Relaxed structures: Ca2AlO4

In Ca2AlO4, one Al atom in 5 was replaced by Si, Zn or Cd. All runs used one cell of 35 atoms, in which the atoms and the lattice relaxed.

Ca2AlO4 (I4/mmm), relaxed in r2SCAN+SOC:
{"group": "I4/mmm", "cell": {"a": 3.684, "c": 11.792}, "sites": [["Al", "2a", 0, 0, 0], ["Ca", "4e", 0, 0, 0.3562], ["O", "4c", 0, 0.5, 0], ["O", "4e", 0, 0, 0.1632]]}

Ca2AlO4 (I4/mmm), relaxed in HSE06:
{"group": "I4/mmm", "cell": {"a": 3.699, "c": 11.731}, "sites": [["Al", "2a", 0, 0, 0], ["Ca", "4e", 0, 0, 0.3567], ["O", "4c", 0, 0.5, 0], ["O", "4e", 0, 0, 0.1628]]}

Ca2AlO4 (I4/mmm), relaxed in HSE12:
{"group": "I4/mmm", "cell": {"a": 3.717, "c": 11.58}, "sites": [["Al", "2a", 0, 0, 0], ["Ca", "4e", 0, 0, 0.3589], ["O", "4c", 0, 0.5, 0], ["O", "4e", 0, 0, 0.1624]]}

Si substituting for Al in Ca2AlO4 (I4/mmm), 1 in 5, relaxed in r2SCAN:
{"group": "I4/m", "cell": {"a": 8.171, "c": 11.807}, "sites": [["Al", "8h", 0.1014, 0.6994, 0.5], ["Ca", "4e", 0, 0, 0.3541], ["Ca", "16i", 0.1012, 0.6977, 0.1446], ["O", "4c", 0, 0.5, 0], ["O", "4e", 0, 0, 0.1545], ["O", "8h", 0.0959, 0.1924, 0], ["O", "8h", 0.1004, 0.2008, 0.5], ["O", "16i", 0.1022, 0.7004, 0.3367], ["Si", "2a", 0, 0, 0]]}

Si substituting for Al in Ca2AlO4 (I4/mmm), 1 in 5, relaxed in PBEsol:
{"group": "I4/m", "cell": {"a": 8.168, "c": 11.73}, "sites": [["Al", "8h", 0.1015, 0.6994, 0.5], ["Ca", "4e", 0, 0, 0.354], ["Ca", "16i", 0.1013, 0.6976, 0.1446], ["O", "4c", 0, 0.5, 0], ["O", "4e", 0, 0, 0.1554], ["O", "8h", 0.0961, 0.1926, 0], ["O", "8h", 0.1003, 0.2007, 0.5], ["O", "16i", 0.1022, 0.7005, 0.3358], ["Si", "2a", 0, 0, 0]]}

Si substituting for Al in Ca2AlO4 (I4/mmm), 1 in 5, relaxed in r2SCAN+SOC:
{"group": "I4/m", "cell": {"a": 8.182, "c": 11.775}, "sites": [["Al", "8h", 0.1013, 0.6995, 0.5], ["Ca", "4e", 0, 0, 0.3547], ["Ca", "16i", 0.1014, 0.6976, 0.1443], ["O", "4c", 0, 0.5, 0], ["O", "4e", 0, 0, 0.1543], ["O", "8h", 0.0957, 0.1924, 0], ["O", "8h", 0.1006, 0.2007, 0.5], ["O", "16i", 0.1022, 0.7002, 0.3368], ["Si", "2a", 0, 0, 0]]}

Si substituting for Al in Ca2AlO4 (I4/mmm), 1 in 5, relaxed in HSE06:
{"group": "I4/m", "cell": {"a": 8.187, "c": 11.77}, "sites": [["Al", "8h", 0.1015, 0.6999, 0.5], ["Ca", "4e", 0, 0, 0.3542], ["Ca", "16i", 0.0998, 0.6995, 0.1446], ["O", "4c", 0, 0.5, 0], ["O", "4e", 0, 0, 0.1551], ["O", "8h", 0.0957, 0.1919, 0], ["O", "8h", 0.1007, 0.2008, 0.5], ["O", "16i", 0.1021, 0.699, 0.3372], ["Si", "2a", 0, 0, 0]]}

Si substituting for Al in Ca2AlO4 (I4/mmm), 1 in 5, relaxed in HSE12:
{"group": "I4/m", "cell": {"a": 8.177, "c": 11.725}, "sites": [["Al", "8h", 0.102, 0.7008, 0.5], ["Ca", "4e", 0, 0, 0.3548], ["Ca", "16i", 0.0971, 0.7031, 0.1443], ["O", "4c", 0, 0.5, 0], ["O", "4e", 0, 0, 0.1572], ["O", "8h", 0.0955, 0.1917, 0], ["O", "8h", 0.1011, 0.201, 0.5], ["O", "16i", 0.1015, 0.6963, 0.338], ["Si", "2a", 0, 0, 0]]}

Zn substituting for Al in Ca2AlO4 (I4/mmm), 1 in 5, relaxed in r2SCAN:
{"group": "I4/m", "cell": {"a": 8.169, "c": 12.18}, "sites": [["Al", "8h", 0.0919, 0.705, 0.5], ["Ca", "4e", 0, 0, 0.3533], ["Ca", "16i", 0.1122, 0.6986, 0.1508], ["O", "4c", 0, 0.5, 0], ["O", "4e", 0, 0, 0.1615], ["O", "8h", 0.0474, 0.2454, 0], ["O", "8h", 0.1092, 0.2048, 0.5], ["O", "16i", 0.0949, 0.7075, 0.3375], ["Zn", "2a", 0, 0, 0]]}

Zn substituting for Al in Ca2AlO4 (I4/mmm), 1 in 5, relaxed in PBEsol:
{"group": "I4/m", "cell": {"a": 8.166, "c": 12.093}, "sites": [["Al", "8h", 0.0926, 0.7046, 0.5], ["Ca", "4e", 0, 0, 0.3533], ["Ca", "16i", 0.1132, 0.6977, 0.1507], ["O", "4c", 0, 0.5, 0], ["O", "4e", 0, 0, 0.1621], ["O", "8h", 0.046, 0.2444, 0], ["O", "8h", 0.1091, 0.2049, 0.5], ["O", "16i", 0.0951, 0.7078, 0.3368], ["Zn", "2a", 0, 0, 0]]}

Zn substituting for Al in Ca2AlO4 (I4/mmm), 1 in 5, relaxed in r2SCAN+SOC:
{"group": "I4/m", "cell": {"a": 8.172, "c": 12.165}, "sites": [["Al", "8h", 0.0918, 0.7048, 0.5], ["Ca", "4e", 0, 0, 0.3528], ["Ca", "16i", 0.1124, 0.6988, 0.1509], ["O", "4c", 0, 0.5, 0], ["O", "4e", 0, 0, 0.1612], ["O", "8h", 0.0467, 0.2458, 0], ["O", "8h", 0.1095, 0.2047, 0.5], ["O", "16i", 0.0945, 0.708, 0.3377], ["Zn", "2a", 0, 0, 0]]}

Zn substituting for Al in Ca2AlO4 (I4/mmm), 1 in 5, relaxed in HSE12:
{"group": "I4/m", "cell": {"a": 8.154, "c": 12.253}, "sites": [["Al", "8h", 0.0902, 0.7082, 0.5], ["Ca", "4e", 0, 0, 0.3514], ["Ca", "16i", 0.116, 0.6971, 0.1528], ["O", "4c", 0, 0.5, 0], ["O", "4e", 0, 0, 0.1567], ["O", "8h", 0.0376, 0.2638, 0], ["O", "8h", 0.1103, 0.2052, 0.5], ["O", "16i", 0.0924, 0.7101, 0.3378], ["Zn", "2a", 0, 0, 0]]}

Cd substituting for Al in Ca2AlO4 (I4/mmm), 1 in 5, relaxed in r2SCAN:
{"group": "I4/m", "cell": {"a": 8.231, "c": 12.297}, "sites": [["Al", "8h", 0.0898, 0.7071, 0.5], ["Ca", "4e", 0, 0, 0.3551], ["Ca", "16i", 0.1157, 0.6929, 0.1533], ["Cd", "2a", 0, 0, 0], ["O", "4c", 0, 0.5, 0], ["O", "4e", 0, 0, 0.1699], ["O", "8h", 0.0392, 0.2613, 0], ["O", "8h", 0.1104, 0.2044, 0.5], ["O", "16i", 0.0938, 0.7069, 0.3381]]}

Cd substituting for Al in Ca2AlO4 (I4/mmm), 1 in 5, relaxed in PBEsol:
{"group": "I4/m", "cell": {"a": 8.234, "c": 12.196}, "sites": [["Al", "8h", 0.0903, 0.7065, 0.5], ["Ca", "4e", 0, 0, 0.3549], ["Ca", "16i", 0.1168, 0.6923, 0.1529], ["Cd", "2a", 0, 0, 0], ["O", "4c", 0, 0.5, 0], ["O", "4e", 0, 0, 0.1706], ["O", "8h", 0.0381, 0.2604, 0], ["O", "8h", 0.1103, 0.2044, 0.5], ["O", "16i", 0.0937, 0.7076, 0.3374]]}

Cd substituting for Al in Ca2AlO4 (I4/mmm), 1 in 5, relaxed in r2SCAN+SOC:
{"group": "I4/m", "cell": {"a": 8.232, "c": 12.284}, "sites": [["Al", "8h", 0.0899, 0.7067, 0.5], ["Ca", "4e", 0, 0, 0.3548], ["Ca", "16i", 0.1158, 0.693, 0.1533], ["Cd", "2a", 0, 0, 0], ["O", "4c", 0, 0.5, 0], ["O", "4e", 0, 0, 0.1697], ["O", "8h", 0.0388, 0.2611, 0], ["O", "8h", 0.1104, 0.2043, 0.5], ["O", "16i", 0.0939, 0.7072, 0.3383]]}

Cd substituting for Al in Ca2AlO4 (I4/mmm), 1 in 5, relaxed in HSE06:
{"group": "I4/m", "cell": {"a": 8.219, "c": 12.344}, "sites": [["Al", "8h", 0.0901, 0.7092, 0.5], ["Ca", "4e", 0, 0, 0.3546], ["Ca", "16i", 0.1192, 0.6896, 0.1545], ["Cd", "2a", 0, 0, 0], ["O", "4c", 0, 0.5, 0], ["O", "4e", 0, 0, 0.1654], ["O", "8h", 0.0332, 0.269, 0], ["O", "8h", 0.1101, 0.205, 0.5], ["O", "16i", 0.0941, 0.708, 0.3381]]}
